Relaxed structures: Ta5NbN6

A uniaxial stress strained Ta5NbN6 along [100]. Positive strain is tensile. Indices refer to the conventional cell of the ordered crystal (Cm). On the hexagonal axes of the simpler crystal in which Nb and Ta aren't told apart, [100] is of the type <11-20>. The atoms and the rest of the lattice relaxed, so that the only stress is the imposed one.

Ta5NbN6 (Cm), +1% uniaxial strain along [100], relaxed in PBEsol:
{"group": "Cm", "cell": {"a": 10.361, "b": 5.783, "c": 5.182, "beta": 119.34}, "sites": [["N", "4b", 0.0545, 0.2514, 0.1076], ["N", "4b", 0.2495, 0.2483, 0.8917], ["N", "4b", 0.4468, 0.2489, 0.5022], ["Nb", "2a", 0.4164, 0.5, 0.1668], ["Ta", "2a", 0.0826, 0, 0.8332], ["Ta", "2a", 0.0842, 0.5, 0.8328], ["Ta", "2a", 0.4162, 0, 0.1664], ["Ta", "4b", 0.2495, 0.2495, 0.4989]]}

Ta5NbN6 (Cm), +2% uniaxial strain along [100], relaxed in PBEsol:
{"group": "Cm", "cell": {"a": 10.362, "b": 5.774, "c": 5.182, "beta": 118.69}, "sites": [["N", "4b", 0.0549, 0.2514, 0.1085], ["N", "4b", 0.2497, 0.2483, 0.8916], ["N", "4b", 0.4468, 0.2489, 0.5028], ["Nb", "2a", 0.4162, 0.5, 0.1668], ["Ta", "2a", 0.0826, 0, 0.8327], ["Ta", "2a", 0.0841, 0.5, 0.8323], ["Ta", "2a", 0.4159, 0, 0.1664], ["Ta", "4b", 0.2491, 0.2495, 0.498]]}

Ta5NbN6 (Cm), +3% uniaxial strain along [100], relaxed in PBEsol:
{"group": "Cm", "cell": {"a": 10.364, "b": 5.764, "c": 5.184, "beta": 118.03}, "sites": [["N", "4b", 0.0554, 0.2514, 0.1093], ["N", "4b", 0.2499, 0.2483, 0.8915], ["N", "4b", 0.4468, 0.2488, 0.5034], ["Nb", "2a", 0.4159, 0.5, 0.1668], ["Ta", "2a", 0.0826, 0, 0.8322], ["Ta", "2a", 0.0841, 0.5, 0.8318], ["Ta", "2a", 0.4157, 0, 0.1663], ["Ta", "4b", 0.2487, 0.2495, 0.4972]]}

Ta5NbN6 (Cm), +3% uniaxial strain along [100], other dimensions held, relaxed in PBEsol:
{"group": "Cm", "cell": {"a": 10.44, "b": 5.793, "c": 5.221, "beta": 118.53}, "sites": [["N", "4b", 0.0555, 0.2515, 0.1095], ["N", "4b", 0.2497, 0.2482, 0.8905], ["N", "4b", 0.4464, 0.2488, 0.5031], ["Nb", "2a", 0.4162, 0.5, 0.1669], ["Ta", "2a", 0.0826, 0, 0.8327], ["Ta", "2a", 0.0842, 0.5, 0.8322], ["Ta", "2a", 0.4159, 0, 0.1664], ["Ta", "4b", 0.249, 0.2495, 0.4979]]}
